Cubic ThNi2 from first principles

ThNi2 was derived from ThIr2 (Fd-3m) by replacing Ir by Ni.

r2SCAN: meta-GGA DFT (our DFT code), gave the structure
PBEsol: plane-wave DFT (our DFT code), relaxed for itself
MACE-MPA-0: machine-learned potential, relaxed for itself
LDA: plane-wave DFT (VASP), relaxed for itself

Computing times, on virtual CPUs of a shared Intel Xeon (Granite Rapids) server
Method | k-points | One run
r2SCAN (our DFT code) | 9×9×9 | 70 s on 1 CPU
PBEsol (our DFT code) | 9×9×9 | 27 s on 1 CPU
LDA (VASP) | 9×9×9 | not given
r2SCAN+rVV10 (our DFT code) | 9×9×9 | 32 s on 1 CPU
MACE-MPA-0 | n/a | under 1 s on 1 CPU
One run is the wall time to compute the 6-atom cell from scratch, at fixed geometry with those k-points, plus any analysis of its bands, orbitals and charges, which differs between methods.

The properties listed below are for a state with no moment on Ni. The density of states is a broadened average over interpolated bands, and can be 20% or more from the value at the Fermi level itself.

The crystal is cubic (Fd-3m). Its primitive cell in extended XYZ format, in Å:
6
Lattice="0 3.6376 3.6376 3.6376 0 3.6376 3.6376 3.6376 0" pbc="T T T"
Ni 2.728 2.728 4.547
Ni 2.728 4.547 2.728
Ni 4.547 4.547 4.547
Ni 4.547 2.728 2.728
Th 0 0 0
Th 1.819 1.819 1.819

At 0 K, PBEsol finds no imaginary vibration at the zone centre, though MACE-MPA-0 finds a vibration that is very soft or unstable.

Formation energy (eV/atom): r2SCAN gives −0.293, PBEsol gives −0.373, MACE-MPA-0 gives −0.348, LDA gives −0.379
Volume per atom (Å³): r2SCAN gives 16.04, PBEsol gives 15.63, MACE-MPA-0 gives 16.57, LDA gives 15.26
Bulk modulus (GPa): r2SCAN gives 140, PBEsol gives 149, MACE-MPA-0 gives 108
Density of states at E_F (states/eV per atom): r2SCAN gives 1.01, PBEsol gives 1.00, LDA gives 0.93
Shear modulus (GPa): r2SCAN gives 44, PBEsol gives 48, MACE-MPA-0 gives 20
Debye temperature from elasticity (K): r2SCAN gives 254, PBEsol gives 264, MACE-MPA-0 gives 173
Highest phonon at Γ (cm⁻¹): PBEsol gives 252, MACE-MPA-0 gives 192

It has no band gap in r2SCAN, and the states at the Fermi level are mainly Ni d and Th d.